Relaxed structures: CoNi2Al3

Biaxial strain was applied to CoNi2Al3 in the (001) plane. Positive strain is tensile. The atoms and the rest of the lattice relaxed, so that the only stress is the imposed one.

CoNi2Al3 (P4/mmm), spin-polarized, relaxed in PBEsol (GPAW):
{"group": "P4/mmm", "cell": {"a": 2.857, "c": 17.122}, "sites": [["Al", "2h", 0.5, 0.5, 0.0839], ["Al", "2h", 0.5, 0.5, 0.2523], ["Al", "2h", 0.5, 0.5, 0.416], ["Co", "2g", 0, 0, 0.3347], ["Ni", "1a", 0, 0, 0], ["Ni", "1b", 0, 0, 0.5], ["Ni", "2g", 0, 0, 0.1684]]}

CoNi2Al3 (P4/mmm), spin-polarized, relaxed in LDA (VASP) (doubtful):
{"group": "P4/mmm", "cell": {"a": 2.816, "c": 17.07}, "sites": [["Al", "2h", 0.5, 0.5, 0.0837], ["Al", "2h", 0.5, 0.5, 0.2519], ["Al", "2h", 0.5, 0.5, 0.4159], ["Co", "2g", 0, 0, 0.3342], ["Ni", "1a", 0, 0, 0], ["Ni", "1b", 0, 0, 0.5], ["Ni", "2g", 0, 0, 0.168]]}

CoNi2Al3 (P4/mmm), -1% biaxial strain in the (001) plane, spin-polarized, relaxed in PBEsol (GPAW):
{"group": "P4/mmm", "cell": {"a": 2.829, "c": 17.391}, "sites": [["Al", "2h", 0.5, 0.5, 0.0836], ["Al", "2h", 0.5, 0.5, 0.2515], ["Al", "2h", 0.5, 0.5, 0.4158], ["Co", "2g", 0, 0, 0.3338], ["Ni", "1a", 0, 0, 0], ["Ni", "1b", 0, 0, 0.5], ["Ni", "2g", 0, 0, 0.1678]]}

CoNi2Al3 (P4/mmm), -1% biaxial strain in the (001) plane, spin-polarized, relaxed in LDA (VASP):
{"group": "P4/mmm", "cell": {"a": 2.788, "c": 17.302}, "sites": [["Al", "2h", 0.5, 0.5, 0.0836], ["Al", "2h", 0.5, 0.5, 0.2517], ["Al", "2h", 0.5, 0.5, 0.4156], ["Co", "2g", 0, 0, 0.3337], ["Ni", "1a", 0, 0, 0], ["Ni", "1b", 0, 0, 0.5], ["Ni", "2g", 0, 0, 0.1679]]}

CoNi2Al3 (P4/mmm), +1% biaxial strain in the (001) plane, spin-polarized, relaxed in PBEsol (GPAW):
{"group": "P4/mmm", "cell": {"a": 2.886, "c": 16.939}, "sites": [["Al", "2h", 0.5, 0.5, 0.0839], ["Al", "2h", 0.5, 0.5, 0.2524], ["Al", "2h", 0.5, 0.5, 0.416], ["Co", "2g", 0, 0, 0.3349], ["Ni", "1a", 0, 0, 0], ["Ni", "1b", 0, 0, 0.5], ["Ni", "2g", 0, 0, 0.1685]]}

CoNi2Al3 (P4/mmm), +1% biaxial strain in the (001) plane, spin-polarized, relaxed in LDA (VASP):
{"group": "P4/mmm", "cell": {"a": 2.844, "c": 16.853}, "sites": [["Al", "2h", 0.5, 0.5, 0.084], ["Al", "2h", 0.5, 0.5, 0.2522], ["Al", "2h", 0.5, 0.5, 0.4162], ["Co", "2g", 0, 0, 0.3348], ["Ni", "1a", 0, 0, 0], ["Ni", "1b", 0, 0, 0.5], ["Ni", "2g", 0, 0, 0.1685]]}

CoNi2Al3 (P4/mmm), +2% biaxial strain in the (001) plane, spin-polarized, relaxed in PBEsol (GPAW):
{"group": "P4/mmm", "cell": {"a": 2.914, "c": 16.764}, "sites": [["Al", "2h", 0.5, 0.5, 0.084], ["Al", "2h", 0.5, 0.5, 0.2523], ["Al", "2h", 0.5, 0.5, 0.416], ["Co", "2g", 0, 0, 0.335], ["Ni", "1a", 0, 0, 0], ["Ni", "1b", 0, 0, 0.5], ["Ni", "2g", 0, 0, 0.1685]]}

CoNi2Al3 (P4/mmm), +2% biaxial strain in the (001) plane, spin-polarized, relaxed in LDA (VASP):
{"group": "P4/mmm", "cell": {"a": 2.872, "c": 16.657}, "sites": [["Al", "2h", 0.5, 0.5, 0.0841], ["Al", "2h", 0.5, 0.5, 0.2524], ["Al", "2h", 0.5, 0.5, 0.4162], ["Co", "2g", 0, 0, 0.3351], ["Ni", "1a", 0, 0, 0], ["Ni", "1b", 0, 0, 0.5], ["Ni", "2g", 0, 0, 0.1688]]}

CoNi2Al3 (P4/mmm), +2% biaxial strain in the (001) plane, other dimensions held, spin-polarized, relaxed in PBEsol (GPAW):
{"group": "P4/mmm", "cell": {"a": 2.914, "c": 17.122}, "sites": [["Al", "2h", 0.5, 0.5, 0.084], ["Al", "2h", 0.5, 0.5, 0.2526], ["Al", "2h", 0.5, 0.5, 0.4159], ["Co", "2g", 0, 0, 0.3349], ["Ni", "1a", 0, 0, 0], ["Ni", "1b", 0, 0, 0.5], ["Ni", "2g", 0, 0, 0.1686]]}

CoNi2Al3 (P4/mmm), +2% biaxial strain in the (001) plane, other dimensions held, spin-polarized, relaxed in LDA (VASP):
{"group": "P4/mmm", "cell": {"a": 2.872, "c": 17.07}, "sites": [["Al", "2h", 0.5, 0.5, 0.084], ["Al", "2h", 0.5, 0.5, 0.2525], ["Al", "2h", 0.5, 0.5, 0.416], ["Co", "2g", 0, 0, 0.3349], ["Ni", "1a", 0, 0, 0], ["Ni", "1b", 0, 0, 0.5], ["Ni", "2g", 0, 0, 0.1686]]}
